Crystal record: Cu2HgCl2Br2 (C2)

This crystal was modelled from Ag2HgCl2Br2 (C2) by replacing Ag by Cu.

r2SCAN: meta-GGA DFT (our DFT code), gave the structure
HSE06: hybrid DFT (our DFT code), relaxed for itself
PBEsol: plane-wave DFT (our DFT code), relaxed for itself

Computing times, on virtual CPUs of a shared AMD EPYC server
Method | k-points | One run
r2SCAN (our DFT code) | 5×5×6 | 78 s on 1 CPU
PBEsol (our DFT code) | 5×5×6 | 62 s on 1 CPU
LAK (VASP) | 5×5×6 | not given
MVS (VASP) | 5×5×6 | not given
HSE06 (our DFT code) | 5×5×6 | 66 s on 4 CPUs
Hartree-Fock (our DFT code) | 4×4×4 | 3 min on 2 CPUs
One run is the wall time to compute the 7-atom cell from scratch, at fixed geometry with those k-points, plus any analysis of its bands, orbitals and charges, which differs between methods. Semilocal runs correct the energies, forces and stresses of Hartree-Fock (our DFT code) for a coarse k-mesh, and a single run's time leaves them out.

Spin-orbit coupling is left out of the properties listed below, though the crystal holds Hg. The formation energy's elemental references include the Br2 molecule.

The crystal is monoclinic (C2). Its primitive cell in extended XYZ format, in Å:
7
Lattice="-2.7379 5.3651 -2.8867 -2.7379 -5.3651 -2.8867 -0.2659 0 5.8804" pbc="T T T"
Cl -4.237 1.414 -4.306
Cl -1.505 1.414 4.413
Br -1.343 -1.404 1.332
Br -4.399 -1.404 -1.225
Cu -2.738 -5.187 -2.887
Cu -2.871 -2.895 0.053
Hg -2.738 -0.27 -2.887

Property | r2SCAN | HSE06 | PBEsol
Band gap (eV) | 0.29 | 1.71 | 0.15
Formation energy (eV/atom) | −0.592 | −0.629 | −0.489
Volume per atom (Å³) | 25.86 | 27.12 | 25.15
Bulk modulus (GPa) | n/a | n/a | 17
Shear modulus (GPa) | n/a | n/a | 7
Debye temperature from elasticity (K) | n/a | n/a | 128

The r2SCAN gap is so narrow that the bands may be crossed or inverted. Hartree-Fock typically makes a semiconductor's gap 5.9 eV too wide. Hartree-Fock in our DFT code disagrees on the band gap, giving 9.82 eV. The machine-learned potential PET-OMAD-S+D3(BJ) disagrees on the volume per atom, giving 23.15 Å³.

At 0 K, r2SCAN finds no imaginary vibration at the zone centre.